Computed properties of BaPtZnAl2 (I4mm)

BaPtZnAl2 was built from SrPtZnAl2 (I4mm) by replacing Sr by Ba.

We optimised the atoms and lattice with plane-wave r2SCAN in our DFT code, keeping the symmetry. For comparison we relaxed it with the hybrid HSE06 (our DFT code).

Computing times, on virtual CPUs of a shared AMD EPYC server
Method | k-points | One run
r2SCAN (our DFT code) | 9×9×9 | 73 s on 1 CPU
r2SCAN+D3(BJ)-ATM (our DFT code) | 9×9×9 | 43 s on 1 CPU
r2SCAN-L (VASP) | 9×9×9 | not given
HSE06 (our DFT code) | 7×7×7 | 1.7 min on 4 CPUs
HSEsol+SOC (our DFT code) | 7×7×7 | 1.9 min on 16 CPUs
One run is the wall time to compute the 5-atom cell from scratch, at fixed geometry with those k-points, plus any analysis of its bands, orbitals and charges, which differs between methods.

The plasma energy is the unscreened one, from the bands' slopes on the Fermi surface, which was sampled on a fine grid of its own, and not on the k-mesh. It is not the plasmon's energy, which is shifted by transitions between bands. Among metals that have been measured, Drude fits to optical data mostly come within 10% of such values for simple and noble metals. They are up to about 40% lower for transition metals and their compounds, and lower still for strongly correlated ones. The mean over directions is a root mean square. Spin-orbit coupling can matter with Pt: in tests on metals with 5d elements, it lowered the plasma energy by 5% typically and 17% at most. The resistivity is only the part that phonons cause in a perfect, ordered crystal, by the Boltzmann equation with harmonic phonons and no thermal expansion. In tests, half of 74 compounds measured 1.1 to 2 times r2SCAN's value, or 1.2 to 2.1 times PBEsol's, in part from their defects. A quarter measured more, carbides often several times as much, and a few about a third less than was computed. Spin-orbit coupling is left out, and can matter with Pt: in tests with Ta, W, Re, Ir and Pt, leaving it out put the resistivity 4 to 36% low. The mean over directions is the inverse of the mean conductivity, and is near a polycrystal's value. HSE06 tends to make a metal's bands too wide and its moments too large, so a GGA is often nearer to measurement.

The crystal is tetragonal (I4mm). Its primitive cell in POSCAR format:
BaPtZnAl2
1.0
0 -4.3818 0
-4.3818 0 0
2.1909 -2.1909 -5.6793
Al Zn Ba Pt
2 1 1 1
Direct
0.7527 0.7473 0.4946
0.2527 0.2473 0.4946
0.6123 0.3877 0.7754
0.9998 0.0002 0.0004
0.3644 0.6356 0.2713

At 0 K, r2SCAN finds no imaginary vibration in a supercell of 135 atoms.

Method | Formation energy (eV/atom) | Volume per atom (Å³) | Resistivity from phonons at 300 K (mean over directions), in μΩ cm | Drude plasma energy (mean over directions), in eV
r2SCAN | −0.617 | 21.81 | 41.8 | 4.94
HSE06 | −0.609 | 22.12 | n/a | n/a

It has no band gap in r2SCAN. It has none in HSE06 or HSEsol+SOC either.